Computed properties of Ru4HfTaSi4 (P4/mmm)

Ru4HfTaSi4 was built from Co4HfZrSi4 (P4/mmm; itself made from Co2HfSi2 by substitution) by replacing Co by Ru, then replacing Zr by Ta.

VASP relaxed the cell in r2SCAN, with PBE PAW potentials (Si, Ru_pv, Hf_pv, Ta_pv), a 450 eV cutoff, Gaussian smearing of 0.1 eV. A copy was also relaxed with PBEsol (VASP), the machine-learned potential PET-OMat-S and WC (Quantum ESPRESSO).

Computing times, on virtual CPUs of a shared Intel Xeon server
Method | k-points | One run
r2SCAN (VASP) | 8×8×4 | not given
r2SCAN (GPAW) | 8×8×4 | 2.4 min on 8 CPUs
PBEsol (VASP) | 8×8×4 | not given
WC (Quantum ESPRESSO) | 8×8×4 | not given
SCAN (VASP) | 8×8×4 | not given
PET-OMat-S | n/a | under 1 s on 1 CPU
One run is the wall time to compute the 10-atom cell from scratch, at fixed geometry with those k-points, plus any analysis of its bands, orbitals and charges, which differs between methods.

A machine-learned potential finds that this structure, once disturbed, distorts and gains at least 32 meV per atom. The density of states is a broadened average over interpolated bands, and can be 20% or more from the value at the Fermi level itself.

Method | Formation energy (eV/atom) | Volume per atom (Å³) | Bulk modulus (GPa) | Density of states at E_F (states/eV per atom)
r2SCAN | −0.572 | 15.06 | n/a | 0.47
PBEsol | −0.564 | 14.89 | n/a | 0.57
PET-OMat-S | −0.529 | 15.27 | 206 | n/a
WC | n/a | 14.98 | n/a | 0.56

It has no band gap in r2SCAN, and the states at the Fermi level are mainly Ru d and Ta d. Local-orbital BLYP in the program SIESTA disagrees on the formation energy, giving −0.364 eV/atom.

At 0 K, PET-OMat-S finds a vibration that is very soft or unstable.

data_Ru4HfTaSi4
_symmetry_space_group_name_H-M 'P4/mmm'
_symmetry_Int_Tables_number 123
_cell_length_a 4.033
_cell_length_b 4.033
_cell_length_c 9.258
_cell_angle_alpha 90
_cell_angle_beta 90
_cell_angle_gamma 90
loop_
_atom_site_label
_atom_site_fract_x
_atom_site_fract_y
_atom_site_fract_z
Si1 0 0 0.377
Si2 0.5 0.5 0.1251
Ru1 0 0.5 0.253
Ta1 0.5 0.5 0.5
Hf1 0 0 0